Computed properties of CaZn5O6 (P3m1)

This crystal was built from MgZn5O6 (P3m1; itself made from ZnO by substitution) by replacing Mg by Ca.

Method
We optimised the atoms and lattice with plane-wave PBEsol, keeping the symmetry. We then ran the hybrid HSEsol on the result. For comparison we relaxed it with the machine-learned potential MACE-MPA-0.

Computing times, on virtual CPUs of a shared Intel Xeon (Granite Rapids) server
Method | k-points | One run
PBEsol | 9×9×2 | 37 s on 1 CPU
r2SCAN | 9×9×2 | 41 s on 1 CPU
HSEsol | 5×5×1 | 1.8 min on 1 CPU
MACE-MPA-0 | n/a | under 1 s on 1 CPU
One run is the wall time to compute the 12-atom cell from scratch, at fixed geometry with those k-points, plus any analysis of its bands, orbitals and charges, which differs between methods.

Structure
data_CaZn5O6
_symmetry_space_group_name_H-M 'P3m1'
_symmetry_Int_Tables_number 156
_cell_length_a 3.303
_cell_length_b 3.303
_cell_length_c 15.964
_cell_angle_alpha 90
_cell_angle_beta 90
_cell_angle_gamma 120
loop_
_atom_site_label
_atom_site_fract_x
_atom_site_fract_y
_atom_site_fract_z
O1 0 0 0.716
O2 0.3333 0.6667 0.8762
O3 0 0 0.3582
O4 0.3333 0.6667 0.5572
O5 0 0 0.0363
O6 0.3333 0.6667 0.1964
Ca1 0 0 0.5008
Zn1 0 0 0.8396
Zn2 0.3333 0.6667 0.9997
Zn3 0.3333 0.6667 0.6795
Zn4 0 0 0.1599
Zn5 0.3333 0.6667 0.3196

Ca has 4 O at 2.11 to 2.28 Å; Zn has 4 O at 1.95 to 2.00 Å.

Properties
Property | Method and value
Band gap (eV) | PBEsol gives 0.83, HSEsol gives 2.40
Formation energy (eV/atom) | PBEsol gives −1.655, MACE-MPA-0 gives −1.752
Volume per atom (Å³) | PBEsol gives 12.57, MACE-MPA-0 gives 13.29
Harmonic-mean electron mass (m_e) | PBEsol gives 0.196
Harmonic-mean hole mass (m_e) | PBEsol gives 0.78
Highest TO phonon at Γ (cm⁻¹) | PBEsol gives 602, MACE-MPA-0 gives 548

In PBEsol the gap is direct; the valence edge is mainly O p and Zn d; the conduction edge is mainly Zn s and O s.

Stability
At 0 K, PBEsol finds almost no stiffness against one strain.